Computed properties of Nb2PtCo3 (R-3m)

Nb2PtCo3 was modelled from Nb2RuCo3 (R-3m; itself made from NbCo2 by substitution) by replacing Ru by Pt.

VASP relaxed the cell in r2SCAN, with PBE PAW potentials (Co, Nb_sv, Pt), a 450 eV cutoff, Gaussian smearing of 0.1 eV. That geometry also served for RPA@r2SCAN (VASP). A copy was also relaxed with PBEsol (VASP).

Computing times, on virtual CPUs of a shared Intel Xeon server
Method | k-points | One run
r2SCAN (VASP) | 9×9×9 | not given
r2SCAN (GPAW) | 9×9×9 | 3.5 min on 8 CPUs
PBEsol (VASP) | 9×9×9 | not given
mBEEF (VASP) | 9×9×9 | not given
r2SCAN+rVV10 (VASP) | 9×9×9 | not given
RPA@r2SCAN (VASP) | n/a | not given
PBEsol+DMFT (w2dynamics) | 12×12×12 | not given
One run is the wall time to compute the 6-atom cell from scratch, at fixed geometry with those k-points, plus any analysis of its bands, orbitals and charges, which differs between methods. The RPA's time for a cell covers about twenty starts of its program, on the primitive cell and several k-meshes, which count as one run. DMFT's k-points and times are for primitive cells, which can have fewer atoms, and one run covers its bands and all the iterations of its loop.

A machine-learned potential finds that this structure, once disturbed, distorts and gains at least 8 meV per atom. The properties listed below are for a state with no moment on Co. The RPA's numerical error is about 5 meV per atom in a crystal with a clear gap and 15 in one without, or at times three times that, so it doesn't resolve smaller differences. Its formation energies count from magnetic elements whose own energies can be 0.1 to 0.2 eV per atom off. The density of states is a broadened average over interpolated bands, and can be 20% or more from the value at the Fermi level itself. A review of the runs doubts the density of states, as the average over energy may be far from the value at the Fermi level itself, and can even change the other way.

data_Nb2PtCo3
_symmetry_space_group_name_H-M 'R-3m'
_symmetry_Int_Tables_number 166
_cell_length_a 4.773
_cell_length_b 4.773
_cell_length_c 12.261
_cell_angle_alpha 90
_cell_angle_beta 90
_cell_angle_gamma 120
loop_
_atom_site_label
_atom_site_fract_x
_atom_site_fract_y
_atom_site_fract_z
Co1 0 0.5 0.5
Nb1 0 0 0.3826
Pt1 0 0 0

At 0 K, the machine-learned potential MACE-MPA-0 finds a vibration that is very soft or unstable.

Property | Method and value
Formation energy (eV/atom) | r2SCAN gives −0.116, PBEsol gives −0.258, RPA@r2SCAN gives −0.202
Volume per atom (Å³) | r2SCAN gives 13.44, PBEsol gives 13.21
Density of states at E_F (states/eV per atom) | r2SCAN gives 1.37, PBEsol gives 1.49

It has no band gap in r2SCAN, and the states at the Fermi level are mainly Co d and Nb d. Dynamical mean-field theory (PBEsol+DMFT in w2dynamics; U = 7.3 eV and J = 0.88 eV on Co d; U = 3 eV and J = 0.48 eV on Nb d) describes the paramagnet at 600 K. Such results depend on U and J. The paramagnet is a Fermi liquid. It has a mass enhancement of 1.4 and no large unscreened d moment.